Relaxed structures from a DFT study of Sn on Zn's site in ZnSe (F-43m)

They can include metastable forms and reference structures, such as a clean host or a free molecule. Learned potentials proposed many of the starting structures, and made any amorphous part.

A periodic cell (Se27SnZn26, charge +2), relaxed in r2SCAN:
54
Lattice="-8.4998 0 8.4998 0 8.4998 8.4998 -8.4998 8.4998 0" pbc="T T T"
Zn -2.909 2.911 0.066
Zn -5.616 5.617 0.078
Zn -5.657 2.83 2.841
Zn -2.836 5.652 2.839
Zn -2.887 0.07 2.89
Zn -0.068 2.905 2.906
Zn -8.416 5.614 2.886
Zn -5.604 8.422 2.896
Se -4.248 4.237 4.253
Se -7.079 7.078 4.273
Se -9.905 9.904 4.264
Zn -5.61 0.074 5.61
Zn -8.435 2.904 5.596
Zn -0.077 5.615 5.614
Zn -2.902 8.426 5.597
Zn -2.838 2.833 5.661
Zn -11.323 5.694 5.674
Zn -5.659 5.652 5.666
Zn -8.498 8.501 5.692
Zn -5.687 11.33 5.683
Se -7.09 4.252 7.091
Se -9.915 7.08 7.086
Se -4.263 7.08 7.085
Se -12.736 9.906 7.093
Se -7.081 9.911 7.085
Se -9.913 12.725 7.088
Zn -5.598 2.903 8.433
Zn -2.884 5.616 8.427
Sn -8.502 0.032 8.495
Zn -8.499 5.696 8.499
Zn -11.31 8.502 8.501
Zn -5.69 8.502 8.498
Zn -8.5 11.312 8.5
Se -9.907 4.253 9.909
Se -12.729 7.077 9.92
Se -7.084 7.081 9.916
Se -9.916 9.912 9.916
Se -4.258 9.905 9.908
Se -7.08 12.721 9.917
Se -12.742 12.757 9.932
Se -15.516 9.966 9.988
Se -9.947 15.531 9.958
Zn -5.676 5.694 11.321
Zn -8.501 8.503 11.307
Zn -11.317 11.33 11.312
Se -9.916 7.081 12.733
Se -12.753 9.936 12.746
Se -7.092 9.906 12.739
Se -9.93 12.759 12.739
Se -15.565 12.76 12.758
Se -12.75 15.575 12.752
Se -9.988 9.971 15.513
Se -15.544 15.529 15.545
Se -12.761 12.762 15.566

A periodic cell (Se27SnZn26), relaxed in r2SCAN:
54
Lattice="-8.4998 0 8.4998 0 8.4998 8.4998 -8.4998 8.4998 0" pbc="T T T"
Zn -2.747 2.761 0.017
Sn -8.127 8.049 0.37
Zn -5.712 2.93 2.788
Zn -2.969 0.094 2.914
Zn -0.056 2.924 2.872
Se -4.276 4.303 4.224
Se -7.121 7.134 4.214
Se -9.95 9.959 4.253
Zn -5.583 0.097 5.535
Zn -5.698 5.731 5.628
Zn -2.845 2.913 5.652
Zn -11.325 5.652 5.676
Zn -8.526 8.543 5.66
Zn -8.482 2.765 5.75
Se -7.088 4.293 7.064
Se -9.926 7.103 7.075
Se -4.275 7.1 7.082
Se -7.098 9.937 7.083
Se -12.743 9.962 7.052
Se -9.924 12.807 7.079
Zn -5.624 2.929 8.442
Zn -2.924 5.643 8.49
Zn -8.505 5.701 8.494
Zn -11.339 8.543 8.477
Zn -5.688 8.521 8.502
Zn -8.515 11.372 8.486
Se -9.934 4.29 9.91
Se -12.782 7.131 9.881
Se -7.078 7.083 9.922
Se -9.917 9.937 9.905
Se -4.295 9.964 9.911
Se -12.747 12.722 9.944
Se -7.126 12.844 9.873
Se -15.423 10.192 10.071
Se -10.273 15.426 10.176
Zn -11.367 5.727 11.304
Zn -5.672 5.658 11.332
Zn -8.497 8.52 11.314
Zn -14.127 8.576 11.371
Zn -11.319 11.333 11.364
Zn -8.577 14.153 11.395
Se -9.915 7.098 12.727
Se -7.086 9.964 12.706
Se -12.672 9.893 12.826
Se -15.559 12.718 12.755
Se -9.894 12.676 12.834
Se -12.749 15.548 12.753
Zn -8.509 5.643 14.082
Zn -14.136 11.331 14.18
Zn -11.246 8.501 14.252
Se -15.313 15.42 15.229
Se -12.663 12.67 15.605
Se -9.757 9.769 15.739
Zn -14.097 14.146 16.926

A periodic cell (Se27SnZn26, charge -2), relaxed in r2SCAN:
54
Lattice="-8.4998 0 8.4998 0 8.4998 8.4998 -8.4998 8.4998 0" pbc="T T T"
Zn -6.115 6.28 0.258
Zn -5.665 2.877 2.789
Zn -2.858 0.133 2.856
Se -4.243 4.271 4.236
Se -7.094 7.099 4.23
Se -9.887 9.961 4.238
Zn -5.543 0.061 5.554
Zn -8.492 2.8 5.713
Zn -2.802 2.87 5.654
Zn -5.657 5.722 5.651
Zn -8.504 8.527 5.666
Zn -0.245 6.23 6.086
Se -7.062 4.274 7.066
Se -9.92 7.07 7.055
Se -4.233 7.096 7.093
Se -12.725 9.946 7.06
Se -7.07 9.935 7.069
Se -9.941 12.754 7.107
Sn -8.37 16.034 8.323
Zn -5.716 2.804 8.507
Zn -8.501 5.688 8.502
Zn -11.319 8.513 8.47
Zn -5.67 8.526 8.501
Zn -8.491 11.357 8.487
Zn -11.42 14.095 8.535
Se -15.637 9.863 9.816
Se -9.892 4.234 9.899
Se -7.047 7.066 9.926
Se -9.894 9.917 9.899
Se -4.24 9.96 9.886
Se -12.806 12.664 9.938
Se -7.109 12.769 9.926
Se -12.701 7.139 9.954
Se -10.172 15.422 10.163
Zn -11.301 5.652 11.292
Zn -8.467 8.509 11.32
Zn -14.188 8.587 11.29
Zn -16.889 11.324 11.254
Zn -11.338 11.3 11.345
Zn -14.193 14.096 11.415
Zn -8.536 14.104 11.407
Se -12.629 15.565 12.642
Se -9.952 7.132 12.696
Se -7.05 9.939 12.727
Se -15.651 12.69 12.719
Se -12.758 9.907 12.769
Se -9.922 12.665 12.807
Zn -14.128 11.443 14.136
Zn -11.284 8.575 14.193
Zn -11.4 14.09 14.196
Se -14.831 15.002 14.844
Se -9.802 9.854 15.642
Se -12.698 12.681 15.651
Zn -11.243 11.319 16.899

A periodic cell (Se27SnZn26, charge -1, atomic moments summing to 0.5 μB), relaxed in r2SCAN:
54
Lattice="-8.4998 0 8.4998 0 8.4998 8.4998 -8.4998 8.4998 0" pbc="T T T"
Zn -5.696 2.931 2.797
Zn -2.947 0.178 2.933
Zn -8.552 5.674 2.894
Se -4.249 4.301 4.244
Se -7.102 7.111 4.247
Se -9.911 9.993 4.272
Zn -5.548 0.18 5.542
Zn -8.53 2.805 5.743
Zn -2.801 2.938 5.688
Zn -5.678 5.719 5.666
Zn -8.512 8.537 5.665
Se -7.079 4.27 7.074
Se -9.924 7.09 7.067
Se -4.254 7.106 7.094
Se -7.085 9.948 7.08
Se -12.718 9.994 7.079
Se -9.892 12.838 7.107
Zn -11.233 2.792 8.46
Zn -5.731 2.824 8.517
Zn -14.089 5.668 8.456
Zn -8.495 5.693 8.492
Zn -2.911 5.673 8.549
Zn -11.328 8.532 8.476
Zn -5.67 8.536 8.505
Zn -8.501 11.373 8.494
Sn -8.383 16.033 8.516
Se -15.641 9.867 9.837
Se -9.91 4.268 9.906
Se -12.734 7.104 9.892
Se -7.068 7.09 9.922
Se -9.91 9.935 9.907
Se -4.279 9.996 9.902
Se -12.8 12.684 9.922
Se -7.106 12.827 9.886
Se -10.338 15.4 10.324
Zn -8.474 2.81 11.247
Zn -11.318 5.709 11.312
Zn -14.209 8.536 11.274
Zn -8.482 8.53 11.323
Zn -11.347 11.33 11.352
Zn -14.157 14.162 11.351
Se -9.895 7.102 12.735
Se -12.735 9.855 12.749
Se -7.085 9.99 12.717
Se -15.584 12.669 12.687
Se -12.735 15.603 12.731
Se -9.915 12.683 12.803
Zn -8.46 5.671 14.09
Zn -14.131 11.336 14.136
Zn -11.352 14.161 14.148
Zn -11.264 8.534 14.221
Se -15.075 15.307 15.068
Se -12.675 12.667 15.587
Se -9.806 9.826 15.671

A periodic cell (Se27SnZn26, charge +1, atomic moments summing to 0.7 μB), relaxed in r2SCAN:
54
Lattice="-8.4998 0 8.4998 0 8.4998 8.4998 -8.4998 8.4998 0" pbc="T T T"
Zn -5.614 5.631 0.037
Sn -8.471 8.481 0.029
Zn -2.872 2.892 0.059
Zn -5.661 2.852 2.837
Zn -2.837 5.679 2.844
Zn -2.891 0.051 2.902
Zn -0.04 2.904 2.898
Zn -8.462 5.632 2.885
Zn -5.615 8.47 2.885
Se -4.247 4.257 4.253
Se -7.081 7.091 4.264
Se -9.912 9.923 4.267
Zn -5.598 0.051 5.608
Zn -8.439 2.892 5.627
Zn -0.028 5.629 5.624
Zn -2.862 8.463 5.638
Zn -2.834 2.855 5.666
Zn -11.312 5.681 5.686
Zn -5.655 5.679 5.664
Zn -8.497 8.515 5.683
Zn -5.663 11.331 5.686
Se -7.073 4.273 7.091
Se -9.908 7.091 7.091
Se -4.253 7.087 7.094
Se -12.734 9.923 7.088
Se -7.079 9.921 7.092
Se -9.91 12.751 7.09
Zn -5.601 2.906 8.461
Zn -2.877 5.629 8.473
Zn -8.495 5.694 8.505
Zn -11.317 8.515 8.502
Zn -5.674 8.512 8.505
Zn -8.497 11.335 8.502
Se -9.909 4.272 9.926
Se -12.737 7.091 9.918
Se -7.076 7.088 9.922
Se -9.908 9.92 9.92
Se -4.256 9.92 9.923
Se -12.737 12.752 9.947
Se -7.082 12.752 9.917
Se -15.442 10.075 10.057
Se -10.063 15.463 10.07
Zn -5.669 5.686 11.331
Zn -8.494 8.511 11.324
Zn -11.312 11.331 11.337
Se -9.906 7.087 12.746
Se -7.076 9.92 12.742
Se -12.734 9.927 12.765
Se -9.917 12.748 12.762
Se -15.554 12.751 12.762
Se -12.739 15.561 12.76
Se -15.429 15.462 15.436
Se -10.013 10.041 15.486
Se -12.736 12.747 15.58

A periodic cell (Se27SnZn26), relaxed in r2SCAN:
54
Lattice="-8.4998 0 8.4998 0 8.4998 8.4998 -8.4998 8.4998 0" pbc="T T T"
Zn -2.772 2.771 0.01
Sn -8.248 8.015 0.234
Zn -5.716 2.94 2.785
Zn -0.038 2.877 2.849
Zn -2.967 0.12 2.924
Se -4.273 4.298 4.231
Se -7.128 7.113 4.229
Se -9.947 9.965 4.271
Zn -5.571 0.125 5.532
Zn -5.702 5.711 5.644
Zn -8.497 2.776 5.725
Zn -2.833 2.933 5.668
Zn -8.528 8.535 5.665
Zn -2.78 8.485 5.722
Zn -5.647 11.312 5.666
Se -7.094 4.271 7.069
Se -9.926 7.092 7.075
Se -4.282 7.091 7.089
Se -7.105 9.935 7.086
Se -12.729 9.967 7.057
Se -9.913 12.834 7.091
Zn -5.649 2.887 8.459
Zn -2.934 5.644 8.518
Zn -8.508 5.687 8.494
Zn -11.336 8.534 8.477
Zn -5.693 8.52 8.501
Zn -8.516 11.383 8.485
Se -9.927 4.269 9.909
Se -12.769 7.111 9.876
Se -7.085 7.081 9.917
Se -9.914 9.934 9.899
Se -4.306 9.968 9.912
Se -12.774 12.704 9.943
Se -7.129 12.856 9.869
Se -15.481 10.079 10.012
Se -10.299 15.419 10.218
Zn -11.354 5.705 11.301
Zn -5.675 5.667 11.33
Zn -8.497 8.518 11.312
Zn -14.146 8.528 11.354
Zn -11.334 11.315 11.351
Zn -8.585 14.15 11.397
Se -9.91 7.088 12.721
Se -7.087 9.969 12.696
Se -15.56 12.698 12.727
Se -12.753 15.562 12.745
Se -12.703 9.875 12.795
Se -9.917 12.671 12.82
Zn -8.486 5.638 14.069
Zn -11.333 14.162 14.166
Se -15.265 15.407 15.19
Se -12.674 12.665 15.581
Se -9.814 9.793 15.681
Zn -14.092 14.145 16.915

A periodic cell (Se27SnZn26), relaxed in r2SCAN:
54
Lattice="-8.4998 0 8.4998 0 8.4998 8.4998 -8.4998 8.4998 0" pbc="T T T"
Sn -7.948 7.873 0.602
Zn -2.894 5.705 2.813
Zn -0.084 2.92 2.886
Se -4.301 4.28 4.235
Se -7.144 7.11 4.229
Se -9.971 9.938 4.259
Zn -5.626 0.079 5.552
Zn -0.053 5.627 5.588
Zn -5.723 5.705 5.642
Zn -2.872 2.887 5.659
Zn -8.551 8.521 5.671
Zn -5.664 11.315 5.692
Zn -2.732 8.499 5.804
Se -7.121 4.269 7.071
Se -9.954 7.085 7.085
Se -4.302 7.082 7.086
Se -12.775 9.943 7.064
Se -7.127 9.917 7.091
Se -9.953 12.781 7.087
Zn -5.649 2.924 8.448
Zn -2.955 5.629 8.488
Zn -8.532 5.681 8.506
Zn -11.369 8.524 8.486
Zn -5.714 8.501 8.508
Zn -2.735 11.2 8.515
Zn -8.548 11.346 8.496
Se -9.962 4.271 9.919
Se -12.808 7.113 9.894
Se -7.111 7.07 9.933
Se -9.951 9.916 9.915
Se -4.321 9.936 9.921
Se -7.149 12.802 9.886
Se -12.77 12.709 9.957
Se -15.44 10.184 10.092
Se -10.267 15.411 10.152
Zn -5.701 5.652 11.339
Zn -8.53 8.504 11.329
Zn -5.731 11.399 11.299
Zn -14.121 8.577 11.417
Zn -2.983 8.571 11.41
Zn -11.347 11.317 11.378
Zn -8.615 14.097 11.433
Se -9.951 7.08 12.735
Se -7.115 9.943 12.716
Se -15.584 12.712 12.772
Se -12.779 15.543 12.762
Se -12.673 9.883 12.867
Se -9.926 12.633 12.874
Zn -11.355 14.14 14.183
Zn -8.529 11.196 14.305
Se -15.386 15.419 15.27
Se -12.668 12.632 15.612
Se -9.731 9.69 15.813
Zn -14.104 14.102 16.921

A periodic cell (Se64SnZn63, charge +2), relaxed in r2SCAN:
128
Lattice="-11.333 0 11.333 0 11.333 11.333 -11.333 11.333 0" pbc="T T T"
Zn -5.67 5.671 0.012
Zn -2.916 2.918 0.069
Zn -8.428 8.428 0.075
Zn -5.685 2.849 2.85
Zn -2.906 0.075 2.907
Zn -0.071 2.915 2.914
Zn -8.481 5.645 2.851
Zn -2.85 5.686 2.85
Zn -11.256 8.427 2.906
Zn -5.647 8.48 2.852
Zn -8.422 11.26 2.911
Se -4.249 4.246 4.25
Se -7.08 7.076 4.253
Se -9.912 9.912 4.273
Se -12.746 12.748 4.27
Zn -8.482 2.85 5.646
Zn -2.852 8.48 5.646
Zn -5.666 0.014 5.666
Zn -2.849 2.849 5.687
Zn -11.32 5.67 5.663
Zn -5.665 5.662 5.667
Zn -0.013 5.67 5.669
Zn -14.162 8.508 5.682
Zn -8.479 8.479 5.687
Zn -11.331 11.333 5.705
Zn -5.667 11.32 5.665
Zn -8.504 14.166 5.687
Se -7.082 4.246 7.084
Se -9.918 7.082 7.085
Se -4.25 7.077 7.082
Se -12.748 9.914 7.089
Se -7.083 9.916 7.085
Se -15.58 12.744 7.086
Se -9.913 12.749 7.09
Se -12.745 15.579 7.085
Zn -8.425 0.077 8.425
Zn -11.263 2.916 8.417
Zn -0.076 8.429 8.427
Zn -2.914 11.261 8.418
Zn -5.646 2.849 8.484
Zn -2.85 5.646 8.483
Zn -14.164 5.694 8.501
Zn -8.482 5.685 8.483
Zn -16.983 8.508 8.503
Zn -11.327 8.506 8.504
Zn -5.685 8.48 8.482
Zn -14.161 11.339 8.505
Zn -8.504 11.328 8.505
Zn -11.337 14.162 8.505
Zn -5.69 14.166 8.502
Zn -8.505 16.986 8.504
Se -9.916 4.267 9.916
Se -12.75 7.089 9.916
Se -7.084 7.082 9.919
Se -15.577 9.914 9.917
Se -9.916 9.915 9.917
Se -4.27 9.914 9.913
Se -18.396 12.749 9.919
Se -12.748 12.748 9.917
Se -7.089 12.749 9.914
Se -15.58 15.579 9.921
Se -9.914 15.576 9.916
Se -12.75 18.393 9.916
Sn -11.334 0.018 11.33
Zn -8.42 2.915 11.262
Zn -11.333 5.706 11.332
Zn -5.663 5.67 11.321
Zn -2.904 8.428 11.259
Zn -14.162 8.506 11.338
Zn -8.504 8.506 11.327
Zn -16.962 11.334 11.334
Zn -11.333 11.334 11.333
Zn -5.704 11.334 11.331
Zn -14.161 14.162 11.328
Zn -8.505 14.162 11.338
Zn -11.333 16.963 11.333
Se -12.75 4.268 12.749
Se -15.581 7.082 12.747
Se -9.916 7.089 12.75
Se -12.749 9.916 12.749
Se -7.088 9.915 12.749
Se -9.916 12.748 12.749
Se -4.268 12.749 12.747
Se -7.083 15.579 12.746
Se -18.394 9.913 12.753
Se -15.577 12.749 12.752
Se -21.184 12.807 12.815
Se -18.409 15.59 12.764
Se -12.75 15.576 12.751
Se -15.584 18.414 12.76
Se -9.914 18.392 12.751
Se -12.798 21.192 12.802
Zn -8.502 5.692 14.163
Zn -11.339 8.506 14.161
Zn -5.683 8.508 14.162
Zn -14.162 11.328 14.161
Zn -8.505 11.339 14.16
Zn -16.979 14.166 14.162
Zn -11.328 14.162 14.16
Zn -14.161 16.985 14.161
Se -12.747 7.082 15.581
Se -15.582 9.916 15.582
Se -9.917 9.915 15.577
Se -12.752 12.749 15.576
Se -7.084 12.744 15.581
Se -18.41 12.764 15.589
Se -21.234 15.59 15.59
Se -15.584 15.587 15.582
Se -9.919 15.579 15.581
Se -18.414 18.419 15.585
Se -12.759 18.414 15.585
Se -15.585 21.241 15.585
Zn -8.504 8.508 16.983
Zn -11.334 11.334 16.961
Zn -14.163 14.166 16.976
Zn -17 17.005 16.999
Se -12.753 9.914 18.394
Se -9.919 12.749 18.395
Se -15.591 12.765 18.408
Se -18.417 15.587 18.415
Se -12.765 15.591 18.407
Se -21.239 18.414 18.414
Se -15.585 18.42 18.413
Se -18.413 21.241 18.413
Se -12.818 12.81 21.181
Se -15.591 15.592 21.233
Se -18.414 18.414 21.239
Se -21.197 21.192 21.198

A periodic cell (Se64SnZn63), relaxed in r2SCAN:
128
Lattice="-11.333 0 11.333 0 11.333 11.333 -11.333 11.333 0" pbc="T T T"
Zn -2.763 2.756 0.041
Zn -5.608 5.605 0.013
Sn -11.007 10.951 0.327
Zn -5.689 2.853 2.841
Zn -2.843 5.678 2.838
Zn -2.962 0.032 2.946
Zn -0.03 2.921 2.92
Se -7.093 7.098 4.24
Se -9.94 9.93 4.22
Se -4.257 4.257 4.253
Se -12.766 12.755 4.262
Zn -8.492 2.853 5.645
Zn -8.519 8.518 5.648
Zn -2.844 2.847 5.679
Zn -11.321 5.607 5.724
Zn -5.673 5.686 5.66
Zn -14.164 8.467 5.697
Zn -16.994 11.333 5.672
Zn -11.342 11.334 5.67
Zn -5.612 11.311 5.721
Zn -8.475 14.147 5.696
Zn -11.334 16.975 5.67
Se -7.081 4.258 7.077
Se -9.915 7.087 7.081
Se -4.251 7.085 7.083
Se -12.748 9.907 7.09
Se -7.092 9.908 7.085
Se -15.58 12.749 7.086
Se -9.918 12.737 7.093
Se -12.753 15.577 7.095
Zn -8.386 0.034 8.372
Zn -5.654 2.847 8.489
Zn -14.137 5.621 8.529
Zn -8.496 5.679 8.489
Zn -2.833 5.672 8.501
Zn -16.97 8.467 8.503
Zn -11.331 8.496 8.508
Zn -5.68 8.494 8.497
Zn -14.165 11.33 8.502
Zn -8.5 11.327 8.511
Zn -5.627 14.129 8.532
Zn -11.333 14.161 8.508
Zn -8.473 16.961 8.505
Zn -11.293 2.757 8.569
Zn -2.763 11.291 8.57
Se -9.901 4.26 9.916
Se -12.738 7.071 9.928
Se -7.078 7.069 9.923
Se -15.577 9.907 9.918
Se -9.909 9.9 9.929
Se -4.265 9.897 9.925
Se -12.743 12.736 9.924
Se -7.081 12.733 9.934
Se -18.402 12.755 9.901
Se -15.572 15.577 9.915
Se -9.916 15.575 9.926
Se -12.751 18.423 9.917
Zn -8.411 2.924 11.301
Zn -11.32 5.665 11.346
Zn -2.94 8.408 11.327
Zn -14.159 8.496 11.335
Zn -8.492 8.485 11.344
Zn -16.995 11.333 11.325
Zn -11.326 11.322 11.34
Zn -14.159 14.161 11.334
Zn -8.501 14.16 11.341
Zn -16.998 16.977 11.333
Zn -11.334 17.005 11.333
Zn -5.672 11.317 11.353
Se -18.445 9.929 12.727
Se -15.573 12.737 12.75
Se -9.938 18.464 12.727
Se -12.749 4.259 12.765
Se -15.585 7.086 12.751
Se -9.9 7.063 12.766
Se -12.738 9.9 12.758
Se -7.076 9.892 12.768
Se -9.908 12.733 12.759
Se -4.275 12.752 12.771
Se -18.363 15.591 12.782
Se -12.741 15.575 12.751
Se -7.098 15.592 12.754
Se -15.617 18.34 12.785
Se -21.05 13.05 12.946
Se -13.111 21.031 13.004
Zn -17.016 8.517 14.149
Zn -8.522 17.04 14.145
Zn -11.322 8.484 14.175
Zn -14.154 11.326 14.167
Zn -8.491 11.319 14.176
Zn -19.785 11.38 14.214
Zn -16.971 14.148 14.192
Zn -11.325 14.16 14.166
Zn -19.819 16.981 14.182
Zn -14.162 16.962 14.194
Zn -16.999 19.803 14.184
Zn -11.404 19.78 14.228
Se -12.743 7.068 15.589
Se -15.58 9.908 15.575
Se -9.899 9.891 15.591
Se -18.351 12.734 15.648
Se -12.732 12.733 15.586
Se -7.079 12.745 15.587
Se -15.553 15.538 15.624
Se -21.217 15.59 15.637
Se -9.912 15.592 15.569
Se -18.397 18.376 15.603
Se -15.622 21.203 15.649
Se -12.754 18.335 15.657
Zn -14.168 8.493 16.988
Zn -11.313 11.317 16.995
Zn -14.135 14.129 17.039
Zn -16.98 16.966 17.02
Zn -19.817 19.802 17.001
Se -12.739 9.896 18.403
Se -9.895 12.752 18.392
Se -18.375 15.538 18.446
Se -21.216 18.34 18.384
Se -15.554 18.361 18.446
Se -18.351 21.203 18.378
Se -15.52 12.704 18.48
Se -12.712 15.509 18.482
Zn -11.339 8.408 19.731
Se -20.993 21.031 20.891
Se -18.342 18.334 21.246
Se -15.516 15.508 21.288
Se -12.631 12.624 21.368
Zn -19.768 19.779 22.597

A periodic cell (Se64SnZn63, charge +1, atomic moments summing to 0.7 μB), relaxed in r2SCAN:
128
Lattice="-11.333 0 11.333 0 11.333 11.333 -11.333 11.333 0" pbc="T T T"
Zn -2.894 2.896 0.043
Zn -5.662 5.663 0.015
Zn -8.432 8.435 0.031
Sn -11.32 11.311 0.013
Zn -5.68 2.848 2.844
Zn -8.491 5.661 2.841
Zn -2.845 5.683 2.845
Zn -5.658 8.493 2.842
Zn -2.908 0.039 2.908
Zn -0.039 2.906 2.905
Zn -11.302 8.434 2.901
Zn -8.435 11.3 2.898
Se -4.252 4.253 4.252
Se -7.082 7.083 4.251
Se -9.917 9.916 4.259
Se -12.753 12.752 4.262
Zn -5.666 0.015 5.667
Zn -8.488 2.848 5.653
Zn -2.845 2.848 5.679
Zn -11.318 5.663 5.671
Zn -5.667 5.671 5.666
Zn -0.014 5.667 5.667
Zn -14.164 8.501 5.68
Zn -8.491 8.493 5.675
Zn -2.843 8.492 5.656
Zn -11.335 11.335 5.686
Zn -5.662 11.319 5.671
Zn -8.5 14.165 5.681
Se -7.081 4.253 7.081
Se -9.915 7.085 7.085
Se -4.251 7.083 7.083
Se -12.749 9.916 7.088
Se -7.085 9.914 7.086
Se -9.917 12.748 7.088
Se -15.581 12.752 7.085
Se -12.752 15.582 7.086
Zn -8.425 0.04 8.425
Zn -11.289 2.897 8.438
Zn -0.035 8.433 8.431
Zn -2.89 11.294 8.443
Zn -5.654 2.848 8.488
Zn -14.163 5.677 8.503
Zn -8.488 5.683 8.488
Zn -2.843 5.66 8.491
Zn -16.986 8.501 8.502
Zn -11.33 8.505 8.502
Zn -5.677 8.492 8.49
Zn -14.165 11.339 8.502
Zn -8.503 11.331 8.503
Zn -11.337 14.166 8.503
Zn -5.676 14.164 8.504
Zn -8.5 16.988 8.502
Se -9.912 4.264 9.916
Se -12.749 7.086 9.917
Se -7.083 7.085 9.917
Se -15.579 9.916 9.917
Se -9.916 9.916 9.918
Se -4.261 9.913 9.918
Se -12.749 12.748 9.917
Se -7.086 12.748 9.918
Se -18.404 12.752 9.914
Se -15.58 15.582 9.915
Se -9.917 15.578 9.918
Se -12.751 18.408 9.916
Zn -8.428 2.907 11.294
Zn -11.332 5.69 11.334
Zn -5.666 5.667 11.32
Zn -2.903 8.433 11.299
Zn -14.164 8.505 11.336
Zn -8.502 8.504 11.33
Zn -16.981 11.336 11.331
Zn -11.333 11.335 11.333
Zn -5.686 11.334 11.335
Zn -14.164 14.166 11.329
Zn -8.503 14.165 11.337
Zn -11.333 16.984 11.333
Se -18.407 9.916 12.749
Se -12.748 9.916 12.75
Se -15.578 12.748 12.749
Se -9.916 12.748 12.75
Se -12.748 15.578 12.749
Se -9.916 18.409 12.75
Se -12.75 4.263 12.754
Se -15.582 7.085 12.751
Se -9.915 7.086 12.751
Se -7.087 9.915 12.752
Se -4.262 12.75 12.755
Se -18.394 15.602 12.763
Se -7.086 15.582 12.752
Se -15.604 18.392 12.761
Se -21.117 12.891 12.882
Se -12.895 21.114 12.892
Zn -8.5 5.68 14.166
Zn -11.336 8.504 14.164
Zn -5.678 8.501 14.166
Zn -14.163 11.331 14.164
Zn -8.501 11.338 14.165
Zn -16.985 14.165 14.166
Zn -11.329 14.165 14.163
Zn -14.164 16.988 14.166
Se -12.75 7.084 15.583
Se -15.581 9.914 15.581
Se -9.915 9.915 15.58
Se -12.748 12.748 15.58
Se -18.394 12.757 15.606
Se -7.084 12.751 15.582
Se -21.237 15.602 15.606
Se -15.58 15.58 15.585
Se -9.914 15.582 15.58
Se -18.414 18.413 15.586
Se -12.758 18.391 15.608
Se -15.605 21.236 15.608
Zn -8.5 8.501 16.988
Zn -11.331 11.334 16.98
Zn -14.162 14.164 16.99
Zn -16.998 16.998 17.001
Se -12.749 9.913 18.405
Se -15.595 12.755 18.404
Se -9.912 12.751 18.403
Se -18.414 15.58 18.419
Se -12.756 15.595 18.403
Se -21.238 18.392 18.396
Se -15.581 18.412 18.418
Se -18.391 21.236 18.394
Se -12.863 12.869 21.135
Se -21.107 21.114 21.104
Se -15.596 15.595 21.243
Se -18.392 18.391 21.241

A periodic cell (Se27SnZn26), relaxed in r2SCAN:
54
Lattice="-8.4998 0 8.4998 0 8.4998 8.4998 -8.4998 8.4998 0" pbc="T T T"
Zn -2.788 2.807 0.041
Zn -5.669 2.916 2.824
Zn -5.645 8.484 2.846
Zn -8.502 11.324 2.844
Zn -8.529 5.628 2.913
Zn -2.933 0.1 2.968
Se -4.224 4.278 4.263
Se -7.089 7.077 4.263
Se -9.909 9.945 4.299
Zn -5.519 0.097 5.562
Zn -8.454 2.806 5.699
Zn -11.307 5.63 5.682
Zn -5.655 5.684 5.677
Zn -8.494 8.504 5.689
Zn -2.801 8.477 5.695
Zn -5.633 11.296 5.675
Zn -11.289 11.412 5.706
Se -7.06 4.245 7.097
Se -9.898 7.061 7.09
Se -4.24 7.073 7.116
Se -12.69 9.943 7.089
Se -7.072 9.911 7.108
Se -9.871 12.818 7.122
Zn -14.072 5.625 8.462
Zn -8.477 5.667 8.513
Zn -11.297 8.5 8.501
Zn -5.652 8.506 8.527
Zn -14.151 11.318 8.49
Zn -8.479 11.353 8.514
Zn -11.398 14.118 8.551
Sn -8.442 16.539 8.558
Se -9.893 4.246 9.932
Se -12.727 7.077 9.908
Se -7.05 7.062 9.934
Se -9.882 9.91 9.923
Se -4.264 9.948 9.946
Se -12.768 12.668 9.946
Se -7.087 12.82 9.906
Se -15.525 9.955 9.968
Se -10.27 15.38 10.283
Zn -11.305 5.689 11.339
Zn -8.458 8.501 11.336
Zn -14.142 14.139 11.347
Zn -11.317 11.297 11.357
Se -7.044 9.941 12.729
Se -15.543 12.67 12.727
Se -9.872 7.078 12.758
Se -12.718 9.857 12.772
Se -9.896 12.663 12.81
Se -12.722 15.529 12.767
Zn -16.937 14.123 14.098
Se -15.213 15.392 15.233
Se -9.896 9.905 15.599
Se -12.676 12.66 15.592

A periodic cell (Se27SnZn26, charge +2), relaxed in HSE06:
54
Lattice="-8.4998 0 8.4998 0 8.4998 8.4998 -8.4998 8.4998 0" pbc="T T T"
Zn -2.909 2.911 0.066
Zn -5.616 5.617 0.078
Zn -5.657 2.83 2.841
Zn -2.836 5.652 2.839
Zn -2.887 0.07 2.89
Zn -0.068 2.905 2.906
Zn -8.416 5.614 2.886
Zn -5.604 8.422 2.896
Se -4.248 4.237 4.253
Se -7.079 7.078 4.273
Se -9.905 9.904 4.264
Zn -5.61 0.074 5.61
Zn -8.435 2.904 5.596
Zn -0.077 5.615 5.614
Zn -2.902 8.426 5.597
Zn -2.838 2.833 5.661
Zn -11.323 5.694 5.674
Zn -5.659 5.652 5.666
Zn -8.498 8.501 5.692
Zn -5.687 11.33 5.683
Se -7.09 4.252 7.091
Se -9.915 7.08 7.086
Se -4.263 7.08 7.085
Se -12.736 9.906 7.093
Se -7.081 9.911 7.085
Se -9.913 12.725 7.088
Zn -5.598 2.903 8.433
Zn -2.884 5.616 8.427
Sn -8.502 0.032 8.495
Zn -8.499 5.696 8.499
Zn -11.31 8.502 8.501
Zn -5.69 8.502 8.498
Zn -8.5 11.312 8.5
Se -9.907 4.253 9.909
Se -12.729 7.077 9.92
Se -7.084 7.081 9.916
Se -9.916 9.912 9.916
Se -4.258 9.905 9.908
Se -7.08 12.721 9.917
Se -12.742 12.757 9.932
Se -15.516 9.966 9.988
Se -9.947 15.531 9.958
Zn -5.676 5.694 11.321
Zn -8.501 8.503 11.307
Zn -11.317 11.33 11.312
Se -9.916 7.081 12.733
Se -12.753 9.936 12.746
Se -7.092 9.906 12.739
Se -9.93 12.759 12.739
Se -15.565 12.76 12.758
Se -12.75 15.575 12.752
Se -9.988 9.971 15.513
Se -15.544 15.529 15.545
Se -12.761 12.762 15.566
